Relaxed structures: LuCu2In

In LuCu2In, every In atom was replaced by Li, Tm or Tl. Each began in the structure of LuCu2In, and the atoms and the lattice relaxed within its symmetry.

LuCu2Li (Fm-3m), held on the lattice of LuCu2In, relaxed in PBEsol (VASP):
{"group": "Fm-3m", "cell": {"a": 6.446}, "sites": [["Cu", "8c", 0.25, 0.25, 0.25], ["Li", "4a", 0, 0, 0], ["Lu", "4b", 0, 0, 0.5]]}
